Relaxed structures: Nb2CN

The amount of S in Nb2CN was varied, by putting it in place of one N atom in cells of 32 and 16 atoms. In each cell the atoms and the lattice relaxed.

S substituting for N in Nb2CN (Imm2), 12.5% S, relaxed in r2SCAN (VASP):
{"group": "Fmm2", "cell": {"a": 11.566, "b": 12.111, "c": 10.487}, "sites": [["C", "8b", 0.25, 0.25, 0.3341], ["C", "8c", 0, 0.1253, 0.0845], ["C", "8c", 0, 0.1266, 0.5873], ["C", "8d", 0.2482, 0, 0.8349], ["N", "4a", 0, 0, 0.8302], ["N", "8c", 0, 0.2491, 0.8319], ["N", "16e", 0.25, 0.1263, 0.0815], ["Nb", "8d", 0.1233, 0, 0.6669], ["Nb", "8d", 0.1299, 0, 0.1568], ["Nb", "16e", 0.124, 0.2493, 0.1677], ["Nb", "16e", 0.1245, 0.124, 0.9156], ["Nb", "16e", 0.1309, 0.1317, 0.4215], ["S", "4a", 0, 0, 0.3321]]}

S substituting for N in Nb2CN (Imm2), 12.5% S, relaxed in PBEsol (VASP):
{"group": "Fmm2", "cell": {"a": 11.502, "b": 12.011, "c": 10.4}, "sites": [["C", "8b", 0.25, 0.25, 0.3338], ["C", "8c", 0, 0.1252, 0.0843], ["C", "8c", 0, 0.1265, 0.5869], ["C", "8d", 0.2487, 0, 0.8348], ["N", "4a", 0, 0, 0.8302], ["N", "8c", 0, 0.2492, 0.8321], ["N", "16e", 0.2499, 0.1264, 0.0818], ["Nb", "8d", 0.1235, 0, 0.6667], ["Nb", "8d", 0.1301, 0, 0.1573], ["Nb", "16e", 0.1242, 0.2492, 0.1678], ["Nb", "16e", 0.1244, 0.1241, 0.9155], ["Nb", "16e", 0.1306, 0.1315, 0.4214], ["S", "4a", 0, 0, 0.3321]]}

S substituting for N in Nb2CN (Imm2), 25% S, relaxed in r2SCAN (VASP):
{"group": "Fmm2", "cell": {"a": 6.117, "b": 11.7, "c": 10.544}, "sites": [["C", "8c", 0, 0.2497, 0.6658], ["C", "8d", 0.2497, 0, 0.9131], ["N", "4a", 0, 0, 0.1673], ["N", "8b", 0.25, 0.25, 0.4185], ["Nb", "8c", 0, 0.1225, 0.3333], ["Nb", "8c", 0, 0.1301, 0.8413], ["Nb", "16e", 0.2372, 0.13, 0.0801], ["S", "4a", 0, 0, 0.6682]]}

S substituting for N in Nb2CN (Imm2), 25% S, relaxed in PBEsol (VASP):
{"group": "Fmm2", "cell": {"a": 6.063, "b": 11.63, "c": 10.457}, "sites": [["C", "8c", 0, 0.249, 0.6661], ["C", "8d", 0.2497, 0, 0.9136], ["N", "4a", 0, 0, 0.1673], ["N", "8b", 0.25, 0.25, 0.4181], ["Nb", "8c", 0, 0.1229, 0.3333], ["Nb", "8c", 0, 0.1302, 0.8409], ["Nb", "16e", 0.2378, 0.1297, 0.0801], ["S", "4a", 0, 0, 0.6682]]}
